Relaxed structures: Ru11Pt

A uniaxial stress strained Ru11Pt along [100]. Positive strain is tensile. Indices refer to the conventional cell of the ordered crystal (Pmm2). On the hexagonal axes of the simpler crystal in which Ru and Pt aren't told apart, [100] is of the type <11-20>. The atoms and the rest of the lattice relaxed, so that the only stress is the imposed one.

Ru11Pt (Pmm2), relaxed in r2SCAN (our DFT code):
{"group": "Pmm2", "cell": {"a": 2.709, "b": 12.862, "c": 4.696}, "sites": [["Pt", "1a", 0, 0, 0.333], ["Ru", "1b", 0, 0.5, 0.6672], ["Ru", "1c", 0.5, 0, 0.8341], ["Ru", "1d", 0.5, 0.5, 0.1662], ["Ru", "2g", 0, 0.1696, 0.6676], ["Ru", "2g", 0, 0.3343, 0.3333], ["Ru", "2h", 0.5, 0.1722, 0.1659], ["Ru", "2h", 0.5, 0.3333, 0.833]]}

Ru11Pt (Pmm2), -0.75% uniaxial strain along [100], relaxed in r2SCAN (our DFT code):
{"group": "Pmm2", "cell": {"a": 2.688, "b": 12.882, "c": 4.706}, "sites": [["Pt", "1a", 0, 0, 0.3332], ["Ru", "1b", 0, 0.5, 0.6668], ["Ru", "1c", 0.5, 0, 0.8342], ["Ru", "1d", 0.5, 0.5, 0.1659], ["Ru", "2g", 0, 0.1696, 0.6673], ["Ru", "2g", 0, 0.3344, 0.3339], ["Ru", "2h", 0.5, 0.1723, 0.1653], ["Ru", "2h", 0.5, 0.3333, 0.8335]]}

Ru11Pt (Pmm2), -0.75% uniaxial strain along [100], relaxed in PBE (VASP):
{"group": "Pmm2", "cell": {"a": 2.705, "b": 12.97, "c": 4.736}, "sites": [["Pt", "1a", 0, 0, 0.3333], ["Ru", "1b", 0, 0.5, 0.6667], ["Ru", "1c", 0.5, 0, 0.8341], ["Ru", "1d", 0.5, 0.5, 0.166], ["Ru", "2g", 0, 0.1696, 0.6674], ["Ru", "2g", 0, 0.3344, 0.3338], ["Ru", "2h", 0.5, 0.1721, 0.1652], ["Ru", "2h", 0.5, 0.3333, 0.8334]]}

Ru11Pt (Pmm2), +0.75% uniaxial strain along [100], relaxed in r2SCAN (our DFT code):
{"group": "Pmm2", "cell": {"a": 2.729, "b": 12.842, "c": 4.686}, "sites": [["Pt", "1a", 0, 0, 0.3327], ["Ru", "1b", 0, 0.5, 0.6675], ["Ru", "1c", 0.5, 0, 0.8338], ["Ru", "1d", 0.5, 0.5, 0.1664], ["Ru", "2g", 0, 0.1696, 0.668], ["Ru", "2g", 0, 0.3343, 0.3327], ["Ru", "2h", 0.5, 0.172, 0.1665], ["Ru", "2h", 0.5, 0.3333, 0.8325]]}

Ru11Pt (Pmm2), +0.75% uniaxial strain along [100], relaxed in PBE (VASP):
{"group": "Pmm2", "cell": {"a": 2.746, "b": 12.93, "c": 4.715}, "sites": [["Pt", "1a", 0, 0, 0.3328], ["Ru", "1b", 0, 0.5, 0.6674], ["Ru", "1c", 0.5, 0, 0.8337], ["Ru", "1d", 0.5, 0.5, 0.1666], ["Ru", "2g", 0, 0.1696, 0.6682], ["Ru", "2g", 0, 0.3343, 0.3328], ["Ru", "2h", 0.5, 0.1719, 0.1664], ["Ru", "2h", 0.5, 0.3334, 0.8325]]}

Ru11Pt (Pmm2), +1.5% uniaxial strain along [100], relaxed in r2SCAN (our DFT code):
{"group": "Pmm2", "cell": {"a": 2.749, "b": 12.821, "c": 4.676}, "sites": [["Pt", "1a", 0, 0, 0.3324], ["Ru", "1b", 0, 0.5, 0.6679], ["Ru", "1c", 0.5, 0, 0.8336], ["Ru", "1d", 0.5, 0.5, 0.1667], ["Ru", "2g", 0, 0.1696, 0.6684], ["Ru", "2g", 0, 0.3343, 0.3322], ["Ru", "2h", 0.5, 0.1719, 0.1671], ["Ru", "2h", 0.5, 0.3334, 0.832]]}

Ru11Pt (Pmm2), +1.5% uniaxial strain along [100], relaxed in PBE (VASP):
{"group": "Pmm2", "cell": {"a": 2.767, "b": 12.909, "c": 4.705}, "sites": [["Pt", "1a", 0, 0, 0.3324], ["Ru", "1b", 0, 0.5, 0.6678], ["Ru", "1c", 0.5, 0, 0.8334], ["Ru", "1d", 0.5, 0.5, 0.1669], ["Ru", "2g", 0, 0.1696, 0.6685], ["Ru", "2g", 0, 0.3342, 0.3323], ["Ru", "2h", 0.5, 0.1717, 0.1669], ["Ru", "2h", 0.5, 0.3334, 0.8321]]}

Ru11Pt (Pmm2), +1.5% uniaxial strain along [100], other dimensions held, relaxed in r2SCAN (our DFT code):
{"group": "Pmm2", "cell": {"a": 2.749, "b": 12.862, "c": 4.696}, "sites": [["Pt", "1a", 0, 0, 0.3326], ["Ru", "1b", 0, 0.5, 0.6677], ["Ru", "1c", 0.5, 0, 0.8337], ["Ru", "1d", 0.5, 0.5, 0.1665], ["Ru", "2g", 0, 0.1697, 0.6682], ["Ru", "2g", 0, 0.3343, 0.3324], ["Ru", "2h", 0.5, 0.1721, 0.1668], ["Ru", "2h", 0.5, 0.3333, 0.8322]]}

Ru11Pt (Pmm2), +1.5% uniaxial strain along [100], other dimensions held, relaxed in PBE (VASP):
{"group": "Pmm2", "cell": {"a": 2.767, "b": 12.95, "c": 4.726}, "sites": [["Pt", "1a", 0, 0, 0.3326], ["Ru", "1b", 0, 0.5, 0.6676], ["Ru", "1c", 0.5, 0, 0.8336], ["Ru", "1d", 0.5, 0.5, 0.1667], ["Ru", "2g", 0, 0.1696, 0.6683], ["Ru", "2g", 0, 0.3343, 0.3325], ["Ru", "2h", 0.5, 0.1719, 0.1666], ["Ru", "2h", 0.5, 0.3334, 0.8323]]}
